Computed properties of Co3Cu3Sb2 (Amm2)

This crystal was derived from Co3Cu3Sn2 (Amm2; itself made from Ni3Sn by substitution) by replacing Sn by Sb.

How was it computed?
We optimised the atoms and lattice with plane-wave PBEsol in VASP, keeping the symmetry. For comparison we relaxed it with the machine-learned potential PET-OMat-S.

Computing times, on virtual CPUs of a shared Intel Xeon server
Method | k-points | One run
PBEsol (VASP) | 9×8×8 | 3.8 min on 6 CPUs
PET-OMat-S | n/a | under 1 s on 1 CPU
One run is the wall time to compute the 8-atom cell from scratch, at fixed geometry with those k-points, plus any analysis of its bands, orbitals and charges, which differs between methods.

The density of states is a broadened average over interpolated bands, and can be 20% or more from the value at the Fermi level itself. The spins were started parallel, and another order may lie lower.

What does the calculation predict?
Property | PBEsol | PET-OMat-S
Formation energy (eV/atom) | 0.093 | 0.126
Spin moment per atom (μB) | 0.29 | n/a
Volume per atom (Å³) | 13.03 | 13.57
Bulk modulus (GPa) | n/a | 123
Density of states at E_F (states/eV per atom) | 0.93 | n/a

It has no band gap in PBEsol, and the states at the Fermi level are mainly Co d. In Quantum ESPRESSO, PBEsol gives a spin moment per atom of 0.34 μB.

What is known of its stability?
At 0 K, PET-OMat-S finds no imaginary vibration in a supercell of 64 atoms. In PBEsol it is unstable against its elements.

Where are the atoms?
The crystal is orthorhombic, Amm2 (No. 38), with a = 4.239 Å, b = 5.381 Å, c = 9.142 Å. Its sites are Co 4e (1/2, 0.251, 0.419), 2a (0, 0, 0.836); Cu 4d (0, 0.227, 0.080), 2b (1/2, 0, 0.154); Sb 2b (1/2, 0, 0.671), 2a (0, 0, 0.341).